Relaxed structures: Ga6P5As

In Ga6P5As, one Ga atom in 18 (site 5 of 6) was replaced by Si, Zn or Sn. All runs used one cell of 36 atoms, in which the atoms and the lattice relaxed.

Si substituting for Ga (site 5 of 6) in Ga6P5As (Cm), 1 in 18, relaxed in PBE:
36
Lattice="-6.5933 5.8524 -0.0065 6.5933 5.8524 0.0065 4.8311 0 -9.9627" pbc="T T T"
P 3.601 3.902 -9.763
P 10.194 5.852 -9.757
P 3.639 7.803 -9.759
Ga 3.014 1.951 -8.493
Ga 3.034 5.859 -8.502
Ga 3.034 9.748 -8.502
Ga 7.219 3.896 -8.012
Ga 0.625 5.858 -8.018
Si 7.177 7.803 -7.989
P -0.053 3.85 -6.823
P 6.54 5.904 -6.817
P -0.096 7.803 -6.8
P 4.319 5.876 -6.467
P 4.319 9.731 -6.467
P 4.29 1.951 -6.442
Ga 3.671 3.916 -5.198
Ga -2.922 5.838 -5.204
Ga 3.636 7.803 -5.193
Ga 1.224 3.889 -4.758
Ga 7.817 5.865 -4.752
Ga 1.186 7.803 -4.772
P 0.527 1.951 -3.532
P 0.524 5.853 -3.54
P 0.524 9.753 -3.54
P 4.923 3.902 -3.143
P -1.67 5.852 -3.149
P 4.916 7.803 -3.148
Ga -2.352 3.902 -1.921
Ga 4.242 5.852 -1.914
Ga -2.344 7.803 -1.912
Ga 1.806 1.951 -1.519
Ga 1.812 5.818 -1.519
Ga 1.812 9.788 -1.519
As 1.104 3.886 -0.167
As -5.489 5.868 -0.173
As 1.158 7.803 -0.145

Zn substituting for Ga (site 5 of 6) in Ga6P5As (Cm), 1 in 18, relaxed in PBE:
36
Lattice="-6.5758 5.8385 0.0207 6.5758 5.8385 -0.0207 4.8596 0 -10.075" pbc="T T T"
P 3.692 3.882 -9.87
P 10.267 5.849 -9.891
P 3.697 7.785 -9.88
Ga 3.003 1.946 -8.579
Ga 3.083 5.837 -8.586
Ga 3.083 9.733 -8.586
Ga 7.223 3.903 -8.092
Ga 0.647 5.827 -8.071
Zn 7.179 7.785 -8.069
P -0.051 3.885 -6.869
P 6.525 5.846 -6.89
P -0.055 7.785 -6.868
P 4.328 1.946 -6.538
P 4.34 5.825 -6.521
P 4.34 9.744 -6.521
Ga 3.651 3.884 -5.256
Ga 3.672 7.785 -5.265
Ga -2.925 5.847 -5.235
Ga 7.763 5.832 -4.856
Ga 1.188 3.899 -4.835
Ga 1.203 7.785 -4.828
P 0.527 1.946 -3.584
P 0.529 5.841 -3.578
P 0.529 9.728 -3.578
P 4.921 3.89 -3.194
P -1.655 5.841 -3.174
P 4.923 7.785 -3.191
Ga -2.322 3.895 -1.907
Ga 4.254 5.836 -1.928
Ga -2.322 7.785 -1.91
Ga 1.795 1.946 -1.562
Ga 1.797 5.865 -1.563
Ga 1.797 9.704 -1.563
As 1.137 3.904 -0.189
As -5.439 5.827 -0.169
As 1.152 7.785 -0.155

Sn substituting for Ga (site 5 of 6) in Ga6P5As (Cm), 1 in 18, relaxed in PBE:
36
Lattice="-6.6374 5.8884 0.0088 6.6374 5.8884 -0.0088 4.8867 0 -10.0451" pbc="T T T"
P 3.704 3.951 -9.872
P 10.342 5.863 -9.881
P 3.632 7.851 -9.846
Ga 3.304 1.963 -8.622
Ga 3.066 5.882 -8.569
Ga 3.066 9.82 -8.569
Ga 7.283 3.901 -8.069
Ga 0.645 5.913 -8.06
Sn 7.344 7.851 -8.089
P -0.104 4.013 -6.781
P 6.534 5.801 -6.79
P -0.046 7.851 -6.829
P 4.379 1.963 -6.484
P 4.316 5.887 -6.497
P 4.316 9.816 -6.497
Ga 3.669 3.925 -5.234
Ga -2.969 5.889 -5.225
Ga 3.667 7.851 -5.231
Ga 1.216 3.926 -4.762
Ga 7.853 5.888 -4.771
Ga 1.215 7.851 -4.784
P 0.519 1.963 -3.558
P 0.527 5.891 -3.562
P 0.527 9.812 -3.562
P 4.955 3.925 -3.178
P -1.683 5.889 -3.169
P 4.953 7.851 -3.182
Ga -2.363 3.921 -1.937
Ga 4.274 5.893 -1.946
Ga -2.384 7.851 -1.936
Ga 1.829 5.864 -1.562
Ga 1.829 9.839 -1.562
Ga 1.811 1.963 -1.546
As 1.062 7.851 -0.287
As 1.156 3.927 -0.187
As -5.481 5.887 -0.178
